Relaxed structures: ZrCuGa

Films of ZrCuGa with (110) faces were cut to different thicknesses. Each has the bulk's composition, and bare surfaces. The in-plane lattice was held at the bulk's, and all atoms relaxed.

ZrCuGa (F-43m), relaxed in r2SCAN+rVV10:
{"group": "F-43m", "cell": {"a": 5.937}, "sites": [["Cu", "4d", 0.25, 0.25, 0.75], ["Ga", "4b", 0, 0, 0.5], ["Zr", "4a", 0, 0, 0]]}

The (110) surface of ZrCuGa (F-43m), 6.3 Å film, relaxed in r2SCAN:
9
Lattice="4.2115 0 0 0 5.956 0 0 0 17.1821" pbc="T T F"
Zr 2.106 3.01 6.522
Cu 0 4.512 6.452
Ga 2.106 5.815 6.62
Zr 0 0.014 8.591
Cu 2.106 1.551 8.591
Ga 0 3.029 8.591
Ga 2.106 5.815 10.562
Zr 2.106 3.01 10.66
Cu 0 4.512 10.73

The (110) surface of ZrCuGa (F-43m), 6.3 Å film, relaxed in PBEsol:
9
Lattice="4.1821 0 0 0 5.9144 0 0 0 17.1821" pbc="T T F"
Cu 0 4.483 6.449
Zr 2.091 2.984 6.543
Ga 2.091 5.783 6.633
Zr 0 0.005 8.591
Cu 2.091 1.535 8.591
Ga 0 3.01 8.591
Ga 2.091 5.783 10.549
Zr 2.091 2.984 10.64
Cu 0 4.483 10.733

The (110) surface of ZrCuGa (F-43m), 6.3 Å film, relaxed in r2SCAN+rVV10:
9
Lattice="4.1981 0 0 0 5.9371 0 0 0 17.1821" pbc="T T F"
Zr 2.099 2.993 6.519
Cu 0 4.498 6.456
Ga 2.099 5.8 6.622
Zr 0 0.016 8.591
Cu 2.099 1.549 8.591
Ga 0 3.022 8.591
Ga 2.099 5.8 10.56
Zr 2.099 2.993 10.663
Cu 0 4.498 10.726

The (110) surface of ZrCuGa (F-43m), 8.4 Å film, relaxed in r2SCAN:
12
Lattice="4.2115 0 0 0 5.956 0 0 0 19.2732" pbc="T T F"
Zr 2.106 2.972 6.511
Cu 0 4.497 6.474
Ga 2.106 5.768 6.667
Ga 0 3.031 8.541
Zr 0 0.062 8.607
Cu 2.106 1.537 8.583
Ga 2.106 0.053 10.732
Zr 2.106 3.04 10.666
Cu 0 4.515 10.69
Ga 0 2.79 12.607
Cu 2.106 1.519 12.799
Zr 0 5.95 12.762

The (110) surface of ZrCuGa (F-43m), 8.4 Å film, relaxed in PBEsol:
12
Lattice="4.1821 0 0 0 5.9144 0 0 0 19.2732" pbc="T T F"
Zr 2.091 2.946 6.542
Cu 0 4.468 6.476
Ga 2.091 5.736 6.686
Zr 0 0.058 8.607
Cu 2.091 1.524 8.597
Ga 0 3.01 8.551
Ga 2.091 0.053 10.723
Zr 2.091 3.015 10.666
Cu 0 4.482 10.676
Ga 0 2.778 12.587
Zr 0 5.904 12.731
Cu 2.091 1.511 12.797

The (110) surface of ZrCuGa (F-43m), 8.4 Å film, relaxed in r2SCAN+rVV10:
12
Lattice="4.1981 0 0 0 5.9371 0 0 0 19.2732" pbc="T T F"
Zr 2.099 2.955 6.509
Cu 0 4.483 6.479
Ga 2.099 5.752 6.669
Ga 0 3.023 8.544
Zr 0 0.063 8.61
Cu 2.099 1.535 8.586
Ga 2.099 0.055 10.729
Zr 2.099 3.031 10.663
Cu 0 4.504 10.687
Ga 0 2.783 12.604
Cu 2.099 1.515 12.794
Zr 0 5.923 12.765

The (110) surface of ZrCuGa (F-43m), 10.5 Å film, relaxed in r2SCAN:
15
Lattice="4.2115 0 0 0 5.956 0 0 0 21.3642" pbc="T T F"
Zr 2.106 2.956 6.494
Cu 0 4.478 6.468
Ga 2.106 5.755 6.643
Ga 0 3.02 8.546
Zr 0 0.043 8.593
Cu 2.106 1.541 8.579
Ga 2.106 0.049 10.682
Zr 2.106 3.047 10.682
Cu 0 4.499 10.682
Zr 0 0.043 12.771
Cu 2.106 1.541 12.785
Ga 0 3.02 12.818
Ga 2.106 5.755 14.721
Zr 2.106 2.956 14.87
Cu 0 4.478 14.896

The (110) surface of ZrCuGa (F-43m), 10.5 Å film, relaxed in PBEsol:
15
Lattice="4.1821 0 0 0 5.9144 0 0 0 21.3642" pbc="T T F"
Zr 2.091 2.933 6.528
Cu 0 4.452 6.478
Ga 2.091 5.725 6.67
Zr 0 0.036 8.607
Cu 2.091 1.527 8.596
Ga 0 2.999 8.561
Ga 2.091 0.047 10.682
Zr 2.091 3.024 10.682
Cu 0 4.465 10.682
Zr 0 0.036 12.757
Cu 2.091 1.527 12.769
Ga 0 2.999 12.803
Ga 2.091 5.725 14.694
Zr 2.091 2.933 14.836
Cu 0 4.452 14.886

The (110) surface of ZrCuGa (F-43m), 10.5 Å film, relaxed in r2SCAN+rVV10:
15
Lattice="4.1981 0 0 0 5.9371 0 0 0 21.3642" pbc="T T F"
Zr 2.099 2.94 6.498
Cu 0 4.465 6.476
Ga 2.099 5.741 6.65
Zr 0 0.042 8.599
Cu 2.099 1.537 8.585
Ga 0 3.01 8.552
Ga 2.099 0.05 10.682
Zr 2.099 3.036 10.682
Cu 0 4.485 10.682
Zr 0 0.042 12.765
Cu 2.099 1.537 12.779
Ga 0 3.01 12.813
Ga 2.099 5.741 14.714
Zr 2.099 2.94 14.866
Cu 0 4.465 14.889

The (110) surface of ZrCuGa (F-43m), 12.5 Å film, relaxed in r2SCAN:
18
Lattice="4.2115 0 0 0 5.956 0 0 0 23.4553" pbc="T T F"
Zr 2.106 2.95 6.485
Cu 0 4.467 6.468
Ga 2.106 5.739 6.652
Ga 0 3.013 8.541
Zr 0 0.037 8.596
Cu 2.106 1.529 8.566
Ga 2.106 0.041 10.687
Zr 2.106 3.032 10.665
Cu 0 4.505 10.686
Zr 0 0.054 12.79
Cu 2.106 1.527 12.77
Ga 0 3.019 12.768
Ga 2.106 0.035 14.914
Zr 2.106 3.015 14.859
Cu 0 4.507 14.889
Ga 0 2.761 16.803
Cu 2.106 1.489 16.988
Zr 0 5.928 16.97

The (110) surface of ZrCuGa (F-43m), 12.5 Å film, relaxed in PBEsol:
18
Lattice="4.1821 0 0 0 5.9144 0 0 0 23.4553" pbc="T T F"
Zr 2.091 2.923 6.525
Cu 0 4.438 6.489
Ga 2.091 5.705 6.688
Zr 0 0.034 8.617
Cu 2.091 1.517 8.591
Ga 0 2.994 8.564
Ga 2.091 0.041 10.693
Zr 2.091 3.011 10.675
Cu 0 4.473 10.692
Zr 0 0.054 12.78
Cu 2.091 1.515 12.763
Ga 0 2.998 12.762
Zr 2.091 2.991 14.838
Ga 2.091 0.037 14.891
Cu 0 4.474 14.865
Ga 0 2.747 16.767
Zr 0 5.881 16.931
Cu 2.091 1.481 16.966

The (110) surface of ZrCuGa (F-43m), 12.5 Å film, relaxed in r2SCAN+rVV10:
18
Lattice="4.1981 0 0 0 5.9371 0 0 0 23.4553" pbc="T T F"
Zr 2.099 2.932 6.492
Cu 0 4.454 6.479
Ga 2.099 5.724 6.662
Zr 0 0.037 8.604
Cu 2.099 1.526 8.576
Ga 0 3.004 8.55
Ga 2.099 0.042 10.689
Zr 2.099 3.023 10.669
Cu 0 4.491 10.688
Zr 0 0.054 12.786
Cu 2.099 1.523 12.768
Ga 0 3.011 12.766
Ga 2.099 0.035 14.905
Zr 2.099 3.006 14.851
Cu 0 4.494 14.88
Ga 0 2.755 16.793
Cu 2.099 1.485 16.976
Zr 0 5.901 16.964
